Relaxed structures: RbMgCrF6

Films of RbMgCrF6 with (11-20) faces were cut to different thicknesses. Each has the bulk's composition, and bare surfaces. The in-plane lattice was held at the bulk's, and all atoms relaxed.

The (11-20) surface of RbMgCrF6 (P312), 5.2 Å film, spin-polarized, relaxed in HSE06:
18
Lattice="6.1345 0 0 0 9.1009 0 0 0 17.6807" pbc="T T F"
F 1.753 2.68 6.535
F 1.869 6.365 6.713
F 1.518 8.993 7.27
Rb 0.082 4.475 7.419
Cr 2.756 7.632 7.639
Mg 2.574 1.521 7.654
F 3.886 0.058 7.902
F 4.147 6.423 8.168
F 3.997 2.806 8.323
F 2.137 7.356 9.357
F 1.987 1.873 9.512
F 2.248 4.609 9.779
Cr 3.379 3.081 10.042
Mg 3.561 6.072 10.027
Rb 6.052 9.025 10.262
F 4.616 4.443 10.411
F 4.265 1.815 10.968
F 4.382 7.231 11.145

The (11-20) surface of RbMgCrF6 (P312), 5.2 Å film, spin-polarized, relaxed in PBEsol:
18
Lattice="6.07 0 0 0 9.0577 0 0 0 17.6807" pbc="T T F"
F 1.644 2.659 6.54
F 1.882 6.311 6.729
F 1.479 8.92 7.266
Mg 2.516 1.512 7.642
Rb 0.126 4.467 7.563
Cr 2.744 7.589 7.653
F 3.854 0.077 7.937
F 4.149 6.394 8.18
F 3.922 2.832 8.297
F 2.148 7.361 9.384
F 1.921 1.865 9.5
F 2.216 4.606 9.744
Cr 3.326 3.06 10.028
Mg 3.554 6.04 10.038
Rb 5.944 8.996 10.117
F 4.591 4.391 10.415
F 4.188 1.782 10.952
F 4.426 7.188 11.141

The (11-20) surface of RbMgCrF6 (P312), 5.2 Å film, spin-polarized, relaxed in r2SCAN:
18
Lattice="6.1118 0 0 0 9.0399 0 0 0 17.6807" pbc="T T F"
F 1.692 2.673 6.54
F 1.883 6.279 6.771
F 1.505 8.918 7.279
Mg 2.554 1.517 7.628
Rb 0.125 4.44 7.644
Cr 2.77 7.574 7.655
F 3.889 0.082 7.904
F 4.177 6.39 8.206
F 3.963 2.806 8.301
F 2.149 7.326 9.379
F 1.934 1.87 9.474
F 2.223 4.602 9.777
Cr 3.342 3.054 10.026
Rb 5.987 8.96 10.037
Mg 3.558 6.037 10.053
F 4.607 4.398 10.402
F 4.229 1.759 10.91
F 4.419 7.193 11.14

The (11-20) surface of RbMgCrF6 (P312), 7.8 Å film, spin-polarized, relaxed in HSE06:
27
Lattice="6.1345 0 0 0 9.1009 0 0 0 20.2954" pbc="T T F"
F 1.995 2.737 6.43
F 2.018 6.353 6.662
F 1.796 9.024 6.984
Rb 0.134 4.427 7.252
Mg 2.784 1.559 7.562
Cr 2.865 7.626 7.617
F 4.027 0.029 7.97
F 4.071 6.375 8.414
F 4.015 2.86 8.492
F 1.963 7.41 9.223
F 1.937 1.735 9.321
F 1.974 4.489 9.542
Rb 0 0.012 10.148
Cr 3.067 3.039 10.148
Mg 3.067 6.013 10.148
F 4.16 4.489 10.753
F 4.197 1.735 10.974
F 4.172 7.41 11.073
F 2.12 2.86 11.804
F 2.063 6.375 11.882
F 2.108 0.029 12.325
Mg 3.351 1.559 12.734
Cr 3.27 7.626 12.679
Rb 6 4.427 13.043
F 4.339 9.024 13.312
F 4.117 6.353 13.634
F 4.14 2.737 13.866

The (11-20) surface of RbMgCrF6 (P312), 7.8 Å film, spin-polarized, relaxed in PBEsol:
27
Lattice="6.07 0 0 0 9.0577 0 0 0 20.2954" pbc="T T F"
F 1.936 2.74 6.456
F 2.021 6.303 6.682
F 1.795 8.97 6.953
Rb 0.134 4.422 7.306
Mg 2.758 1.554 7.569
Cr 2.858 7.591 7.626
F 4.01 0.038 8.005
F 4.063 6.34 8.437
F 3.989 2.86 8.495
F 1.935 7.382 9.217
F 1.903 1.714 9.333
F 1.934 4.46 9.536
Rb 0 0.003 10.148
Cr 3.035 3.019 10.148
Mg 3.035 5.979 10.148
F 4.136 4.46 10.76
F 4.167 1.714 10.963
F 4.135 7.382 11.078
F 2.081 2.86 11.8
F 2.007 6.34 11.858
F 2.06 0.038 12.29
Mg 3.312 1.554 12.726
Cr 3.212 7.591 12.669
Rb 5.936 4.422 12.99
F 4.275 8.97 13.343
F 4.049 6.303 13.613
F 4.134 2.74 13.84

The (11-20) surface of RbMgCrF6 (P312), 7.8 Å film, spin-polarized, relaxed in r2SCAN:
27
Lattice="6.1118 0 0 0 9.0399 0 0 0 20.2954" pbc="T T F"
F 1.986 2.747 6.463
F 2.025 6.284 6.693
F 1.806 8.964 6.979
Rb 0.112 4.404 7.322
Mg 2.788 1.552 7.569
Cr 2.879 7.571 7.629
F 4.036 0.039 8.003
F 4.086 6.32 8.441
F 4.021 2.845 8.499
F 1.961 7.369 9.229
F 1.929 1.708 9.321
F 1.959 4.462 9.533
Rb 0 0.003 10.148
Cr 3.056 3.014 10.148
Mg 3.056 5.972 10.148
F 4.153 4.462 10.763
F 4.183 1.708 10.975
F 4.151 7.369 11.066
F 2.091 2.845 11.797
F 2.026 6.32 11.855
F 2.076 0.039 12.293
Mg 3.324 1.552 12.726
Cr 3.233 7.571 12.666
Rb 5.999 4.404 12.973
F 4.305 8.964 13.316
F 4.086 6.284 13.602
F 4.126 2.747 13.833

The (11-20) surface of RbMgCrF6 (P312), 10.5 Å film, spin-polarized, relaxed in HSE06:
36
Lattice="6.1345 0 0 0 9.1009 0 0 0 22.9101" pbc="T T F"
F 2.052 2.756 6.431
F 2.021 6.357 6.64
F 1.777 9.033 6.997
Rb 0.162 4.422 7.247
Mg 2.789 1.558 7.574
Cr 2.857 7.629 7.605
F 4.027 0.029 7.938
F 4.095 6.402 8.402
F 4.065 2.799 8.541
F 1.956 7.397 9.204
F 1.924 1.753 9.32
F 2.04 4.497 9.494
Rb 6.027 0.014 10.041
Mg 3.119 6.036 10.141
Cr 3.074 3.034 10.161
F 4.185 4.478 10.761
F 4.085 1.703 11.085
F 4.092 7.461 11.133
F 2.043 2.911 11.777
F 2.049 6.253 11.825
F 1.949 9.028 12.149
Cr 3.06 7.585 12.749
Mg 3.015 1.485 12.769
Rb 0.108 4.565 12.869
F 4.095 9.048 13.417
F 4.21 6.303 13.59
F 4.179 2.847 13.706
F 2.069 7.35 14.369
F 2.039 1.852 14.508
F 2.107 4.58 14.972
Cr 3.278 3.078 15.305
Mg 3.345 6.108 15.336
Rb 5.972 8.972 15.663
F 4.357 4.482 15.914
F 4.114 1.806 16.271
F 4.083 7.307 16.479

The (11-20) surface of RbMgCrF6 (P312), 10.5 Å film, spin-polarized, relaxed in PBEsol:
36
Lattice="6.07 0 0 0 9.0577 0 0 0 22.9101" pbc="T T F"
F 1.994 2.765 6.465
F 2.003 6.311 6.677
F 1.758 8.983 6.993
Rb 0.157 4.413 7.316
Mg 2.762 1.556 7.588
Cr 2.84 7.595 7.625
F 4.011 0.037 7.963
F 4.083 6.367 8.422
F 4.047 2.795 8.552
F 1.932 7.37 9.217
F 1.897 1.73 9.343
F 2.012 4.471 9.49
Rb 5.959 0.011 10.036
Mg 3.099 6.002 10.147
Cr 3.049 3.016 10.168
F 4.167 4.447 10.778
F 4.06 1.684 11.089
F 4.065 7.436 11.136
F 2.005 2.907 11.774
F 2.01 6.213 11.821
F 1.903 8.976 12.132
Cr 3.021 7.545 12.742
Mg 2.971 1.473 12.763
Rb 0.111 4.54 12.875
F 4.058 9 13.42
F 4.173 6.259 13.567
F 4.138 2.841 13.693
F 2.023 7.324 14.358
F 1.987 1.839 14.489
F 2.059 4.566 14.947
Cr 3.23 3.066 15.285
Mg 3.308 6.085 15.322
Rb 5.913 8.942 15.594
F 4.312 4.455 15.917
F 4.067 1.783 16.233
F 4.076 7.294 16.446

The (11-20) surface of RbMgCrF6 (P312), 10.5 Å film, spin-polarized, relaxed in r2SCAN:
36
Lattice="6.1118 0 0 0 9.0399 0 0 0 22.9101" pbc="T T F"
F 2.038 2.771 6.478
F 2.003 6.289 6.693
F 1.76 8.975 7.029
Rb 0.13 4.394 7.345
Mg 2.787 1.553 7.593
Cr 2.856 7.574 7.63
F 4.032 0.038 7.953
F 4.109 6.351 8.427
F 4.08 2.776 8.558
F 1.962 7.358 9.237
F 1.921 1.729 9.337
F 2.045 4.472 9.488
Rb 6.003 0.013 10.017
Cr 3.075 3.011 10.172
Mg 3.125 5.993 10.151
F 4.195 4.448 10.782
F 4.076 1.67 11.096
F 4.087 7.424 11.132
F 2.025 2.904 11.778
F 2.036 6.19 11.814
F 1.917 8.968 12.128
Cr 3.037 7.531 12.738
Mg 2.986 1.473 12.759
Rb 0.109 4.532 12.893
F 4.067 8.992 13.423
F 4.191 6.249 13.573
F 4.15 2.838 13.673
F 2.032 7.296 14.352
F 2.003 1.831 14.483
F 2.08 4.558 14.957
Cr 3.256 3.054 15.28
Mg 3.325 6.073 15.317
Rb 5.981 8.914 15.565
F 4.352 4.455 15.881
F 4.109 1.769 16.217
F 4.073 7.291 16.432
